Relaxed structures from a DFT study of Cr on Hf's site in HfO2 (Pca21)

They can include metastable forms and reference structures, such as a clean host or a free molecule. Learned potentials proposed many of the starting structures, and made any amorphous part.

A periodic cell (CrHf31O64, charge -4, atomic moments summing to 3.5 μB), relaxed in r2SCAN:
96
Lattice="10.4923 0 0 5.2462 -10.0601 0 5.2462 0 -10.1175" pbc="T T T"
Hf 15.889 -8.884 -10.11
Cr 10.717 -8.768 -10.055
Hf 18.606 -6.229 -10.084
Hf 15.912 -3.869 -10.067
Hf 10.674 -3.833 -10.047
Hf 13.178 -6.351 -9.925
O 14.534 -9.906 -8.915
O 19.72 -9.818 -8.915
O 12.093 -4.92 -8.911
O 11.894 -0.188 -8.874
O 6.613 -0.113 -8.876
O 17.217 -5.219 -8.809
O 9.361 -4.885 -8.802
O 14.628 -4.858 -8.774
O 11.639 -7.33 -8.631
O 16.509 -7.89 -8.302
O 8.629 -7.224 -8.261
O 5.979 -2.823 -8.277
O 11.214 -2.775 -8.264
O 8.575 -2.177 -8.298
O 13.865 -2.133 -8.317
O 13.971 -7.246 -8.209
Hf 18.225 -8.926 -7.626
Hf 15.627 -6.211 -7.554
Hf 7.732 -3.851 -7.558
Hf 13.015 -3.786 -7.552
Hf 10.288 -1.119 -7.606
Hf 5.112 -1.037 -7.639
Hf 12.696 -8.788 -7.512
Hf 10.347 -6.405 -7.421
O 14.343 -9.829 -6.355
O 11.722 -0.193 -6.365
O 9.062 -9.924 -6.331
O 6.48 -5.213 -6.28
O 11.736 -5.221 -6.315
O 9.094 -4.835 -6.269
O 14.36 -4.811 -6.281
O 6.569 -0.355 -6.273
O 7.194 -7.887 -5.793
O 4.544 -2.18 -5.773
O 9.809 -2.166 -5.776
O 15.082 -7.151 -5.72
O 7.207 -2.901 -5.728
O 12.408 -2.862 -5.732
O 12.481 -7.871 -5.644
O 9.772 -7.129 -5.581
Hf 10.698 -8.898 -5.164
Hf 15.91 -8.893 -5.104
Hf 8.082 -1.169 -5.053
Hf 8.022 -6.195 -4.99
Hf 13.325 -6.157 -5.013
Hf 10.662 -3.874 -5.037
Hf 5.442 -3.825 -5.026
Hf 13.298 -1.18 -5.043
O 11.873 -0.181 -3.867
O 9.274 -9.887 -3.831
O 14.537 -9.861 -3.837
O 11.918 -5.201 -3.771
O 6.667 -0.177 -3.79
O 6.674 -5.195 -3.74
O 9.297 -4.844 -3.739
O 14.551 -4.833 -3.749
O 5.94 -7.879 -3.311
O 8.585 -2.211 -3.259
O 11.169 -7.877 -3.203
O 8.541 -7.198 -3.198
O 13.809 -7.181 -3.225
O 11.194 -2.861 -3.223
O 5.946 -2.831 -3.238
O 3.318 -2.178 -3.233
Hf 7.654 -8.919 -2.536
Hf 12.92 -8.865 -2.526
Hf 5.079 -6.242 -2.462
Hf 10.272 -6.228 -2.461
Hf 7.706 -3.864 -2.454
Hf 12.93 -3.852 -2.475
Hf 5.071 -1.144 -2.529
Hf 10.317 -1.148 -2.498
O 14.197 -10.015 -1.399
O 1.36 -0.384 -1.381
O 9.099 -9.837 -1.291
O 6.403 -0.159 -1.263
O 6.388 -5.191 -1.224
O 11.679 -5.233 -1.235
O 9.03 -4.852 -1.192
O 3.807 -4.835 -1.226
O 7.149 -7.904 -0.846
O 4.491 -7.222 -0.761
O 12.403 -7.885 -0.696
O 9.757 -7.197 -0.653
O 1.942 -2.911 -0.652
O 7.138 -2.793 -0.744
O 4.523 -2.157 -0.724
O 9.799 -2.2 -0.704
Hf 2.771 -1.127 -0.017
Hf 8.051 -1.134 -0.016

A periodic cell (CrHf63O128, charge +2), relaxed in r2SCAN:
192
Lattice="0 10.0601 10.1175 0 10.0601 -10.1175 -10.4923 10.0601 0" pbc="T T T"
O -0.881 10.286 -9.15
O -3.84 14.9 -8.833
O -6.454 15.264 -8.837
O -8.957 19.944 -8.806
O -1.881 12.896 -8.312
O -7.118 17.914 -8.284
Hf -0.1 8.884 -7.625
Hf -8.035 16.232 -7.573
Hf -2.854 11.309 -7.517
Hf -5.442 13.922 -7.548
O -1.393 10.251 -6.468
O -4.039 14.898 -6.311
O -6.667 15.265 -6.304
O -9.259 19.933 -6.321
O -0.689 7.904 -5.811
O -3.359 12.236 -5.754
O -5.966 12.905 -5.755
O -0.723 12.885 -5.816
O -8.574 17.26 -5.784
O -3.336 17.263 -5.787
O -5.944 17.935 -5.758
O -8.599 22.317 -5.839
Hf -2.444 8.895 -5.093
Hf -10.322 16.289 -5.075
Hf -10.306 21.286 -5.068
Hf -5.107 11.211 -5.017
Hf -7.701 13.9 -5.041
Hf -2.448 13.915 -5.038
Hf -5.076 16.255 -5.032
Hf -7.691 18.927 -5.038
O -1.217 10.232 -3.857
O -1.202 5.235 -3.799
O -3.837 9.851 -3.795
O -6.469 10.247 -3.754
O -9.095 14.891 -3.792
O -3.833 14.883 -3.786
O -1.207 15.24 -3.799
O -6.463 15.253 -3.78
O -9.083 19.917 -3.793
O -3.836 19.907 -3.788
O -6.459 20.293 -3.778
O -9.074 24.952 -3.785
O -1.92 7.863 -3.29
O -1.919 12.89 -3.256
O -1.894 17.888 -3.313
O -9.788 22.28 -3.274
O -7.172 22.958 -3.253
O -4.555 12.216 -3.231
O -7.189 12.901 -3.215
O -9.784 17.244 -3.248
O -4.543 17.245 -3.241
O -7.176 17.919 -3.245
Hf -0.143 3.897 -2.625
Hf -2.789 6.191 -2.505
Hf -5.428 8.865 -2.51
Hf -0.186 8.87 -2.546
Hf -2.807 11.217 -2.527
Hf -8.061 11.25 -2.462
Hf -5.422 13.9 -2.51
Hf -0.171 13.891 -2.52
Hf -2.795 16.24 -2.536
Hf -8.038 16.254 -2.515
Hf -5.433 18.931 -2.512
Hf -8.048 21.274 -2.516
O -1.688 20.047 -1.444
O -4.066 9.863 -1.254
O -1.43 10.204 -1.292
O -4.046 14.882 -1.255
O -6.664 15.258 -1.253
O -1.424 15.255 -1.266
O -9.315 19.901 -1.251
O -9.288 24.963 -1.258
O -1.412 4.984 -1.248
O -6.746 10.176 -1.235
O -9.305 14.805 -1.238
O -4.163 19.951 -1.239
O -6.72 20.282 -1.241
O -0.734 7.797 -0.772
O -3.349 17.255 -0.76
O -8.597 27.383 -0.756
O -3.308 7.16 -0.706
O -5.93 7.863 -0.701
O -3.325 12.22 -0.716
O -5.973 12.877 -0.723
O -0.709 12.895 -0.719
O -8.58 17.213 -0.709
O -5.978 17.913 -0.72
O -0.72 17.9 -0.717
O -8.584 22.288 -0.725
O -3.276 22.291 -0.722
O -5.949 22.961 -0.724
O -0.574 2.373 -0.589
O -8.532 12.163 -0.566
Hf -5.085 6.187 0.009
Hf -2.446 8.866 0.003
Hf -5.054 11.228 0.027
Hf -7.668 13.923 0.044
Hf -2.451 13.905 0.013
Hf -10.31 16.237 0.018
Hf -5.077 16.249 0.004
Hf -7.703 18.914 0.02
Hf -2.501 18.901 -0.021
Hf -10.315 21.284 0.011
Hf -5.092 21.287 0.024
Hf -7.7 23.958 0.008
Hf -10.32 26.302 -0.001
Hf -2.554 3.855 0.077
Hf -7.65 8.826 0.086
Cr -10.146 11.302 0.163
O -1.188 10.223 1.246
O -1.215 5.199 1.267
O -3.792 9.864 1.274
O -6.377 10.222 1.302
O -9.083 14.867 1.297
O -3.814 14.92 1.276
O -6.444 15.264 1.276
O -1.198 15.29 1.271
O -9.053 19.925 1.292
O -3.724 20.005 1.276
O -6.413 20.277 1.286
O -9.072 24.947 1.269
O -9.759 12.198 1.677
O -4.521 7.192 1.808
O -1.895 7.874 1.801
O -4.52 12.241 1.807
O -7.148 12.908 1.828
O -1.903 12.916 1.817
O -9.777 17.251 1.793
O -4.497 17.304 1.771
O -7.149 17.926 1.83
O -1.869 18.008 1.81
O -9.782 22.28 1.825
O -4.537 22.343 1.803
O -7.16 22.956 1.817
O -9.739 27.327 1.786
Hf -0.157 8.883 2.539
Hf -2.776 11.231 2.535
Hf -0.167 13.907 2.54
Hf -2.772 16.292 2.53
Hf -0.187 3.901 2.568
Hf -2.795 6.224 2.554
Hf -5.365 8.862 2.565
Hf -7.939 11.205 2.565
Hf -5.395 13.916 2.557
Hf -8.042 16.263 2.563
Hf -5.413 18.926 2.567
Hf -8.038 21.287 2.561
O -1.409 5.196 3.785
O -4.018 9.877 3.803
O -6.635 10.228 3.82
O -1.398 10.246 3.774
O -9.298 14.913 3.815
O -4.028 14.917 3.803
O -6.658 15.269 3.804
O -1.414 15.279 3.797
O -4.051 19.947 3.807
O -6.67 20.294 3.823
O -9.282 24.962 3.799
O -9.284 19.919 3.85
O -0.713 7.869 4.31
O -3.325 12.234 4.345
O -5.957 12.897 4.337
O -3.334 17.28 4.322
O -0.695 12.92 4.364
O -8.575 17.266 4.351
O -5.954 17.941 4.357
O -8.575 22.284 4.357
Hf -2.439 8.889 5.053
Hf -5.068 11.226 5.081
Hf -7.697 13.913 5.071
Hf -2.453 13.912 5.067
Hf -10.321 16.283 5.098
Hf -5.069 16.262 5.085
Hf -7.708 18.943 5.108
Hf -10.321 21.293 5.084
O -1.206 10.238 6.282
O -3.814 14.897 6.34
O -6.449 15.261 6.327
O -9.077 19.908 6.45
O -4.552 12.236 6.86
O -1.878 12.905 6.889
O -4.525 17.241 6.897
O -9.792 17.256 6.878
O -7.139 17.915 6.865
O -9.775 22.303 6.894
Hf -0.253 8.882 7.627
Hf -2.818 11.221 7.575
Hf -5.431 13.907 7.594
Hf -8.052 16.258 7.591
O -4.061 14.887 8.874
O -6.678 15.27 8.865
O -9.559 20.166 9.024

A periodic cell (CrHf63O128, atomic moments summing to 1.8 μB), relaxed in r2SCAN:
192
Lattice="0 10.0601 10.1175 0 10.0601 -10.1175 -10.4923 10.0601 0" pbc="T T T"
O -1.156 10.305 -8.953
O -3.822 14.897 -8.855
O -9.065 19.986 -8.852
O -6.452 15.275 -8.846
O -1.918 12.94 -8.266
O -7.169 17.956 -8.298
Hf -0.173 8.939 -7.643
Hf -2.78 11.233 -7.605
Hf -5.424 13.912 -7.573
Hf -8.049 16.267 -7.572
O -1.405 10.252 -6.359
O -4.044 14.901 -6.323
O -6.671 15.271 -6.317
O -9.28 19.935 -6.333
O -0.702 7.896 -5.791
O -3.327 12.226 -5.779
O -5.955 12.913 -5.767
O -0.704 12.91 -5.78
O -8.577 17.258 -5.767
O -3.337 17.264 -5.786
O -5.956 17.942 -5.776
O -8.591 22.31 -5.804
Hf -2.441 8.885 -5.068
Hf -2.455 13.905 -5.051
Hf -10.334 16.281 -5.051
Hf -7.702 18.941 -5.052
Hf -10.32 21.288 -5.058
Hf -5.071 11.226 -5.05
Hf -7.703 13.911 -5.042
Hf -5.077 16.261 -5.05
O -1.195 5.206 -3.773
O -3.83 9.864 -3.794
O -6.452 10.248 -3.782
O -1.211 10.239 -3.81
O -9.084 14.895 -3.779
O -3.832 14.901 -3.793
O -6.458 15.272 -3.789
O -1.207 15.26 -3.791
O -9.082 19.931 -3.796
O -3.839 19.92 -3.796
O -6.462 20.304 -3.79
O -9.079 24.962 -3.785
O -1.92 7.868 -3.26
O -1.91 17.917 -3.288
O -9.794 22.291 -3.254
O -4.545 12.232 -3.245
O -7.178 12.915 -3.228
O -1.92 12.905 -3.248
O -9.79 17.26 -3.243
O -4.55 17.259 -3.247
O -7.177 17.939 -3.249
O -7.178 22.973 -3.25
Hf -0.149 3.837 -2.522
Hf -2.79 6.185 -2.504
Hf -5.429 8.877 -2.517
Hf -0.185 8.879 -2.53
Hf -8.076 11.248 -2.482
Hf -2.805 11.229 -2.526
Hf -5.426 13.912 -2.521
Hf -0.178 13.912 -2.519
Hf -8.047 16.262 -2.519
Hf -2.798 16.266 -2.525
Hf -5.434 18.942 -2.52
Hf -8.054 21.293 -2.521
O -1.591 20.145 -1.387
O -4.06 9.874 -1.261
O -6.71 10.222 -1.254
O -1.432 10.23 -1.272
O -4.05 14.896 -1.259
O -6.668 15.276 -1.259
O -1.429 15.265 -1.261
O -9.311 19.927 -1.259
O -4.127 19.953 -1.258
O -6.706 20.299 -1.256
O -9.294 24.971 -1.255
O -1.42 5.099 -1.238
O -9.298 14.891 -1.245
O -3.325 7.188 -0.712
O -0.726 7.849 -0.739
O -5.956 7.885 -0.703
O -8.582 12.25 -0.672
O -3.336 12.232 -0.717
O -5.969 12.903 -0.72
O -0.716 12.909 -0.717
O -8.585 17.256 -0.714
O -3.345 17.271 -0.734
O -5.973 17.937 -0.715
O -0.722 17.915 -0.711
O -8.588 22.3 -0.719
O -3.331 22.286 -0.716
O -5.966 22.976 -0.724
O -8.595 27.367 -0.742
O -0.629 2.644 -0.639
Hf -2.468 3.808 0.049
Hf -5.082 6.2 0.004
Hf -7.715 8.89 0.032
Hf -2.457 8.879 0.006
Hf -5.076 11.236 0.013
Hf -7.69 13.933 0.028
Hf -2.458 13.915 0.01
Hf -10.32 16.26 0.02
Hf -5.071 16.269 0.005
Hf -7.709 18.938 0.013
Hf -2.463 18.961 -0.003
Hf -10.326 21.295 0.008
Hf -5.099 21.295 0.01
Hf -7.704 23.979 0.009
Hf -10.327 26.329 0.011
Cr -10.154 11.357 0.115
O -1.196 5.21 1.277
O -3.826 9.871 1.266
O -6.44 10.248 1.276
O -1.209 10.24 1.255
O -9.071 14.908 1.285
O -3.823 14.913 1.272
O -6.447 15.282 1.274
O -1.205 15.285 1.276
O -9.079 19.935 1.276
O -3.828 19.943 1.265
O -6.455 20.303 1.272
O -9.075 24.969 1.276
O -4.542 7.198 1.812
O -1.914 7.88 1.804
O -9.774 12.231 1.753
O -4.539 12.241 1.809
O -7.157 12.924 1.822
O -1.916 12.916 1.814
O -9.783 17.269 1.809
O -4.533 17.273 1.81
O -7.162 17.947 1.821
O -1.91 17.977 1.825
O -9.788 22.295 1.816
O -4.532 22.305 1.806
O -7.161 22.969 1.809
O -9.772 27.352 1.796
Hf -2.796 6.204 2.539
Hf -5.41 8.879 2.54
Hf -0.174 8.889 2.536
Hf -8.013 11.233 2.543
Hf -2.797 11.235 2.536
Hf -5.411 13.924 2.545
Hf -0.175 13.916 2.544
Hf -2.789 16.281 2.542
Hf -5.416 18.948 2.543
Hf -8.042 21.294 2.543
Hf -0.172 3.869 2.553
Hf -8.042 16.275 2.555
O -1.42 5.209 3.797
O -4.041 9.877 3.793
O -6.661 10.244 3.801
O -1.416 10.245 3.778
O -9.293 14.917 3.809
O -4.04 14.907 3.804
O -6.663 15.278 3.801
O -1.424 15.274 3.809
O -9.284 19.927 3.817
O -4.031 19.932 3.791
O -6.66 20.307 3.802
O -9.296 24.969 3.804
O -0.712 7.88 4.321
O -3.329 12.234 4.348
O -5.96 12.912 4.34
O -0.709 12.91 4.348
O -3.333 17.266 4.343
O -8.574 22.295 4.336
O -8.575 17.27 4.356
O -5.952 17.949 4.35
Hf -2.445 8.884 5.062
Hf -5.078 11.233 5.07
Hf -7.701 13.921 5.069
Hf -2.448 13.91 5.082
Hf -10.327 16.281 5.09
Hf -5.071 16.268 5.077
Hf -7.696 18.955 5.086
Hf -10.319 21.29 5.068
O -1.204 10.246 6.291
O -3.822 14.904 6.333
O -6.453 15.273 6.326
O -9.074 19.92 6.385
O -9.779 22.303 6.847
O -4.558 12.242 6.859
O -1.906 12.908 6.905
O -9.798 17.269 6.882
O -4.535 17.252 6.89
O -7.156 17.936 6.869
Hf -0.213 8.914 7.641
Hf -2.816 11.216 7.589
Hf -5.427 13.916 7.596
Hf -8.059 16.272 7.594
O -4.055 14.897 8.859
O -6.679 15.282 8.859
O -9.419 20.078 8.946

A periodic cell (CrHf63O128, charge -2, atomic moments summing to 3.5 μB), relaxed in r2SCAN:
192
Lattice="0 10.0601 10.1175 0 10.0601 -10.1175 -10.4923 10.0601 0" pbc="T T T"
O -1.255 10.28 -8.892
O -3.845 14.902 -8.852
O -6.458 15.279 -8.854
O -9.088 19.958 -8.858
O -1.928 12.946 -8.264
O -7.171 17.95 -8.282
Hf -0.17 8.951 -7.648
Hf -2.777 11.221 -7.621
Hf -5.418 13.916 -7.587
Hf -8.051 16.274 -7.576
O -1.394 10.264 -6.34
O -4.046 14.9 -6.322
O -6.67 15.268 -6.323
O -9.268 19.903 -6.316
O -0.701 7.893 -5.782
O -3.315 12.225 -5.768
O -5.944 12.911 -5.776
O -8.567 17.247 -5.755
O -3.338 17.265 -5.786
O -5.955 17.942 -5.772
O -0.697 12.958 -5.68
O -8.504 22.239 -5.631
Hf -2.426 8.889 -5.071
Hf -5.062 11.229 -5.059
Hf -5.075 16.262 -5.053
Hf -7.703 18.945 -5.058
Hf -10.299 21.303 -5.071
Hf -7.698 13.907 -5.041
Hf -2.458 13.91 -5.037
Hf -10.328 16.27 -5.047
O -1.204 5.202 -3.785
O -3.82 9.869 -3.804
O -6.443 10.231 -3.802
O -1.202 10.253 -3.807
O -9.062 14.909 -3.794
O -3.831 14.908 -3.789
O -6.447 15.273 -3.792
O -1.202 15.269 -3.78
O -9.084 19.922 -3.79
O -3.832 19.923 -3.799
O -6.459 20.308 -3.793
O -9.071 24.963 -3.773
O -1.916 7.886 -3.254
O -1.907 17.909 -3.296
O -4.539 12.227 -3.248
O -7.158 12.904 -3.246
O -1.936 12.925 -3.212
O -9.794 17.263 -3.24
O -4.547 17.263 -3.247
O -7.175 17.943 -3.244
O -9.807 22.276 -3.211
O -7.169 22.99 -3.211
Hf -0.186 3.805 -2.48
Hf -2.79 6.199 -2.526
Hf -5.415 8.887 -2.527
Hf -0.174 8.89 -2.533
Hf -8.082 11.211 -2.489
Hf -2.795 11.227 -2.53
Hf -5.429 13.905 -2.522
Hf -0.177 13.912 -2.518
Hf -8.049 16.255 -2.524
Hf -2.792 16.269 -2.522
Hf -5.432 18.942 -2.525
Hf -8.052 21.295 -2.532
O -1.542 20.157 -1.38
O -1.422 5.237 -1.259
O -4.023 9.864 -1.271
O -1.414 10.247 -1.275
O -6.608 10.278 -1.264
O -9.293 14.912 -1.263
O -4.048 14.895 -1.26
O -6.672 15.269 -1.266
O -1.424 15.267 -1.259
O -9.295 19.93 -1.268
O -4.107 19.945 -1.265
O -6.693 20.3 -1.265
O -9.291 24.945 -1.254
O -0.739 2.872 -0.724
O -3.333 7.207 -0.722
O -5.956 7.886 -0.73
O -0.707 7.889 -0.717
O -8.581 12.24 -0.735
O -3.327 12.227 -0.717
O -5.943 12.925 -0.706
O -0.709 12.915 -0.704
O -8.585 17.262 -0.717
O -3.339 17.264 -0.728
O -5.965 17.936 -0.717
O -0.699 17.919 -0.708
O -8.574 22.288 -0.708
O -3.345 22.281 -0.712
O -5.957 22.98 -0.713
O -8.542 27.263 -0.664
Hf -2.42 3.827 0.01
Hf -5.076 6.203 0.001
Hf -7.719 8.916 -0.015
Hf -2.451 8.885 -0.002
Hf -5.075 11.227 -0.002
Hf -7.714 13.891 0.002
Hf -2.456 13.913 0.005
Hf -10.332 16.253 0.005
Hf -5.076 16.257 0.002
Hf -7.707 18.937 0.002
Hf -2.45 18.963 -0.001
Hf -10.32 21.293 -0.002
Hf -5.091 21.295 0.005
Hf -7.7 23.981 0.005
Hf -10.311 26.325 0.021
Cr -10.255 11.369 0.136
O -1.222 5.238 1.269
O -3.831 9.873 1.257
O -6.452 10.241 1.259
O -1.209 10.246 1.251
O -9.088 14.888 1.273
O -3.828 14.905 1.265
O -6.455 15.281 1.269
O -1.209 15.272 1.272
O -9.083 19.929 1.252
O -3.859 19.92 1.256
O -6.467 20.301 1.264
O -9.076 24.951 1.281
O -4.543 7.206 1.803
O -1.925 7.887 1.807
O -4.543 12.235 1.815
O -7.16 12.912 1.81
O -1.922 12.913 1.811
O -9.785 17.258 1.811
O -4.541 17.259 1.813
O -7.168 17.941 1.815
O -1.909 17.95 1.818
O -9.791 22.288 1.808
O -4.541 22.288 1.815
O -7.16 22.972 1.805
O -9.791 27.331 1.823
O -9.762 12.25 2.176
Hf -2.802 6.195 2.527
Hf -5.43 8.884 2.531
Hf -0.177 8.881 2.521
Hf -8.054 11.232 2.549
Hf -2.803 11.231 2.531
Hf -5.424 13.916 2.534
Hf -0.173 13.914 2.537
Hf -8.047 16.254 2.539
Hf -2.788 16.273 2.535
Hf -5.418 18.945 2.528
Hf -8.044 21.291 2.524
Hf -0.187 3.867 2.586
O -1.432 5.231 3.816
O -4.04 9.873 3.787
O -6.649 10.241 3.799
O -1.416 10.239 3.771
O -9.278 14.908 3.824
O -4.041 14.905 3.792
O -6.66 15.278 3.796
O -1.421 15.277 3.798
O -9.283 19.931 3.765
O -4.024 19.927 3.783
O -6.656 20.308 3.787
O -9.301 24.964 3.802
O -0.698 7.883 4.322
O -3.328 12.229 4.338
O -5.941 12.924 4.345
O -0.712 12.912 4.328
O -8.572 17.267 4.345
O -3.324 17.265 4.342
O -5.943 17.945 4.336
O -8.571 22.301 4.314
Hf -10.316 21.285 5.045
Hf -2.441 8.878 5.061
Hf -5.076 11.23 5.059
Hf -7.689 13.917 5.09
Hf -2.445 13.912 5.067
Hf -10.319 16.277 5.093
Hf -5.069 16.264 5.063
Hf -7.692 18.952 5.064
O -1.2 10.247 6.285
O -3.825 14.903 6.321
O -6.442 15.274 6.326
O -9.08 19.956 6.27
O -9.782 22.298 6.834
O -4.56 12.232 6.861
O -1.93 12.904 6.858
O -9.783 17.264 6.889
O -4.537 17.262 6.868
O -7.159 17.939 6.863
Hf -0.167 8.92 7.633
Hf -2.799 11.216 7.597
Hf -5.412 13.914 7.599
Hf -8.046 16.274 7.616
O -4.037 14.905 8.849
O -9.128 19.759 8.755
O -6.656 15.271 8.853

A periodic cell (CrHf63O128, charge -4, atomic moments summing to 3.4 μB), relaxed in r2SCAN:
192
Lattice="0 10.0601 10.1175 0 10.0601 -10.1175 -10.4923 10.0601 0" pbc="T T T"
O -3.856 14.925 -8.858
O -6.457 15.286 -8.872
O -1.348 10.215 -8.831
O -9.091 19.757 -8.764
O -7.14 17.925 -8.3
O -1.961 12.974 -8.247
Hf -0.179 8.952 -7.642
Hf -2.766 11.208 -7.637
Hf -5.41 13.927 -7.616
Hf -8.056 16.292 -7.583
O -1.397 10.276 -6.313
O -4.043 14.91 -6.329
O -6.66 15.28 -6.34
O -9.269 19.909 -6.285
O -0.704 7.89 -5.761
O -3.309 12.236 -5.753
O -5.929 12.915 -5.84
O -8.557 17.259 -5.767
O -3.333 17.272 -5.792
O -5.952 17.956 -5.77
O -0.705 12.997 -5.648
O -8.513 22.274 -5.625
Hf -2.422 8.9 -5.064
Hf -5.059 11.258 -5.069
Hf -7.69 13.915 -5.076
Hf -5.077 16.271 -5.06
Hf -7.709 18.974 -5.073
Hf -10.29 21.326 -5.093
Hf -2.466 13.926 -5.033
Hf -10.315 16.269 -5.029
O -1.158 5.188 -3.771
O -3.818 9.887 -3.808
O -6.435 10.224 -3.841
O -1.199 10.272 -3.803
O -9.003 14.923 -3.788
O -3.834 14.928 -3.786
O -6.431 15.281 -3.809
O -1.202 15.291 -3.784
O -3.835 19.936 -3.807
O -9.08 19.95 -3.788
O -6.462 20.333 -3.803
O -9.066 24.986 -3.775
O -7.078 12.869 -3.384
O -9.785 17.298 -3.26
O -4.549 17.283 -3.257
O -1.91 17.922 -3.302
O -1.916 7.898 -3.247
O -4.533 12.244 -3.244
O -1.943 12.952 -3.201
O -7.177 17.967 -3.243
O -9.813 22.299 -3.206
O -7.179 23.02 -3.201
Hf -8.087 11.234 -2.609
Hf -2.768 6.197 -2.522
Hf -5.423 8.899 -2.538
Hf -0.168 8.91 -2.547
Hf -2.799 11.248 -2.54
Hf -5.46 13.927 -2.517
Hf -0.177 13.935 -2.525
Hf -8.043 16.269 -2.491
Hf -2.8 16.293 -2.517
Hf -5.44 18.957 -2.535
Hf -8.058 21.321 -2.54
Hf -0.067 3.725 -2.404
O -1.567 20.153 -1.4
O -4.03 9.875 -1.28
O -6.63 10.335 -1.305
O -1.424 10.272 -1.278
O -8.718 12.646 -1.297
O -4.05 14.89 -1.259
O -9.367 15.077 -1.275
O -6.661 15.279 -1.281
O -1.43 15.287 -1.264
O -9.302 19.961 -1.281
O -4.12 19.96 -1.273
O -6.698 20.322 -1.278
O -9.298 24.976 -1.255
O -1.456 5.267 -1.233
O -0.779 2.899 -0.717
O -3.342 7.23 -0.727
O -5.969 7.92 -0.747
O -0.713 7.925 -0.727
O -3.338 12.235 -0.716
O -5.977 12.918 -0.674
O -0.713 12.934 -0.715
O -8.592 17.32 -0.703
O -3.351 17.268 -0.731
O -0.702 17.935 -0.717
O -5.965 17.953 -0.719
O -8.58 22.308 -0.713
O -3.358 22.296 -0.726
O -5.961 22.999 -0.727
O -8.568 27.326 -0.684
Hf -2.431 3.839 0.006
Hf -5.091 6.239 -0.007
Hf -2.458 8.905 -0.015
Hf -7.757 8.998 -0.022
Hf -5.083 11.227 -0.011
Hf -2.462 13.927 -0.008
Hf -10.362 16.294 0.012
Hf -5.097 16.255 -0.008
Hf -7.705 18.963 -0.005
Hf -2.446 18.985 0.008
Hf -10.33 21.309 -0.016
Hf -5.095 21.308 -0.009
Hf -7.7 24.001 -0.01
Hf -10.319 26.349 0.029
Hf -7.736 13.763 0.142
Cr -9.771 11.829 0.238
O -6.432 10.226 1.242
O -1.214 10.258 1.239
O -9.094 19.942 1.228
O -3.903 19.914 1.244
O -6.476 20.321 1.25
O -1.235 5.247 1.281
O -3.828 9.888 1.251
O -9.117 14.891 1.295
O -3.833 14.91 1.262
O -6.462 15.297 1.277
O -1.215 15.259 1.259
O -9.072 24.95 1.271
O -4.532 7.223 1.796
O -1.92 7.889 1.784
O -4.56 12.241 1.822
O -1.93 12.915 1.787
O -9.779 17.272 1.824
O -4.554 17.255 1.819
O -1.905 17.897 1.796
O -7.174 17.961 1.819
O -9.797 22.296 1.789
O -4.538 22.297 1.791
O -7.155 22.982 1.774
O -9.819 27.278 1.849
O -7.152 13.016 2.036
O -9.928 12.122 2.28
Hf -2.805 6.202 2.518
Hf -5.438 8.892 2.531
Hf -0.182 8.887 2.501
Hf -8.095 11.248 2.471
Hf -2.811 11.248 2.525
Hf -0.173 13.925 2.524
Hf -8.042 16.253 2.529
Hf -2.791 16.268 2.537
Hf -5.417 18.956 2.513
Hf -8.037 21.302 2.493
Hf -0.208 3.867 2.594
Hf -5.4 13.947 2.567
O -1.423 10.232 3.746
O -9.268 19.919 3.724
O -1.428 5.242 3.81
O -4.032 9.88 3.781
O -6.638 10.26 3.776
O -9.276 14.916 3.822
O -4.022 14.923 3.816
O -6.643 15.322 3.809
O -1.413 15.28 3.799
O -4.025 19.945 3.774
O -6.654 20.319 3.764
O -9.302 24.959 3.805
O -0.697 7.891 4.309
O -3.318 12.239 4.337
O -0.729 12.896 4.269
O -8.566 17.266 4.345
O -3.323 17.284 4.338
O -5.932 17.962 4.335
O -8.563 22.304 4.252
O -5.899 12.974 4.421
Hf -5.077 11.241 5.048
Hf -7.684 18.954 5.031
Hf -10.326 21.272 4.972
Hf -2.443 8.887 5.058
Hf -7.679 13.931 5.078
Hf -2.408 13.914 5.095
Hf -10.316 16.29 5.089
Hf -5.06 16.282 5.07
O -9.088 19.935 6.229
O -1.197 10.249 6.26
O -3.806 14.916 6.328
O -6.434 15.3 6.333
O -9.794 22.298 6.642
O -7.165 17.956 6.85
O -4.559 12.246 6.863
O -1.901 12.899 6.862
O -9.794 17.287 6.885
O -4.537 17.28 6.868
Hf -0.167 8.959 7.644
Hf -2.797 11.233 7.591
Hf -5.413 13.93 7.589
Hf -8.057 16.304 7.615
O -4.06 14.93 8.846
O -6.669 15.301 8.849
O -9.159 19.899 8.755
